Relaxed structures: HfV3In2C2

In HfV3In2C2, every In atom was replaced by Al, Ga or Pb. Each began in the structure of HfV3In2C2, and the atoms and the lattice relaxed within its symmetry.

HfV3In2C2 (P3m1), relaxed in PBEsol (GPAW):
{"group": "P3m1", "cell": {"a": 3.067, "c": 13.8}, "sites": [["C", "1c", "2/3", "1/3", 0.4242], ["C", "1c", "2/3", "1/3", 0.9035], ["Hf", "1a", 0, 0, 0.0011], ["In", "1a", 0, 0, 0.6639], ["In", "1b", "1/3", "2/3", 0.1856], ["V", "1a", 0, 0, 0.3511], ["V", "1b", "1/3", "2/3", 0.4979], ["V", "1b", "1/3", "2/3", 0.8292]]}

HfV3Al2C2 (P3m1), relaxed in r2SCAN (VASP):
{"group": "P3m1", "cell": {"a": 2.981, "c": 13.466}, "sites": [["Al", "1a", 0, 0, 0.6642], ["Al", "1b", "1/3", "2/3", 0.1864], ["C", "1c", "2/3", "1/3", 0.4248], ["C", "1c", "2/3", "1/3", 0.9014], ["Hf", "1a", 0, 0, 0.0064], ["V", "1a", 0, 0, 0.3445], ["V", "1b", "1/3", "2/3", 0.5058], ["V", "1b", "1/3", "2/3", 0.8231]]}

HfV3Al2C2 (P3m1), relaxed in PBEsol (GPAW):
{"group": "P3m1", "cell": {"a": 2.979, "c": 13.416}, "sites": [["Al", "1a", 0, 0, 0.664], ["Al", "1b", "1/3", "2/3", 0.1868], ["C", "1c", "2/3", "1/3", 0.425], ["C", "1c", "2/3", "1/3", 0.9013], ["Hf", "1a", 0, 0, 0.006], ["V", "1a", 0, 0, 0.3452], ["V", "1b", "1/3", "2/3", 0.5056], ["V", "1b", "1/3", "2/3", 0.8228]]}

HfV3Ga2C2 (P3m1), relaxed in PBEsol (GPAW):
{"group": "P3m1", "cell": {"a": 2.998, "c": 13.094}, "sites": [["C", "1c", "2/3", "1/3", 0.4249], ["C", "1c", "2/3", "1/3", 0.9016], ["Ga", "1a", 0, 0, 0.6638], ["Ga", "1b", "1/3", "2/3", 0.1864], ["Hf", "1a", 0, 0, 0.0074], ["V", "1a", 0, 0, 0.3444], ["V", "1b", "1/3", "2/3", 0.5064], ["V", "1b", "1/3", "2/3", 0.8216]]}

HfV3Pb2C2 (P3m1), relaxed in PBEsol (GPAW):
{"group": "P3m1", "cell": {"a": 3.214, "c": 13.304}, "sites": [["C", "1c", "2/3", "1/3", 0.424], ["C", "1c", "2/3", "1/3", 0.9041], ["Hf", "1a", 0, 0, 0.9967], ["Pb", "1a", 0, 0, 0.6641], ["Pb", "1b", "1/3", "2/3", 0.1858], ["V", "1a", 0, 0, 0.356], ["V", "1b", "1/3", "2/3", 0.4918], ["V", "1b", "1/3", "2/3", 0.8341]]}

HfV3Al2C2 (P3m1), held on the lattice of HfV3In2C2, relaxed in r2SCAN (VASP):
{"group": "P3m1", "cell": {"a": 3.093, "c": 13.847}, "sites": [["Al", "1a", 0, 0, 0.664], ["Al", "1b", "1/3", "2/3", 0.1868], ["C", "1c", "2/3", "1/3", 0.4243], ["C", "1c", "2/3", "1/3", 0.9027], ["Hf", "1a", 0, 0, 0.0032], ["V", "1a", 0, 0, 0.3483], ["V", "1b", "1/3", "2/3", 0.5009], ["V", "1b", "1/3", "2/3", 0.8262]]}

HfV3Al2C2 (P3m1), held on the lattice of HfV3In2C2, relaxed in PBEsol (GPAW):
{"group": "P3m1", "cell": {"a": 3.067, "c": 13.801}, "sites": [["Al", "1a", 0, 0, 0.664], ["Al", "1b", "1/3", "2/3", 0.187], ["C", "1c", "2/3", "1/3", 0.4247], ["C", "1c", "2/3", "1/3", 0.9022], ["Hf", "1a", 0, 0, 0.003], ["V", "1a", 0, 0, 0.348], ["V", "1b", "1/3", "2/3", 0.502], ["V", "1b", "1/3", "2/3", 0.8257]]}
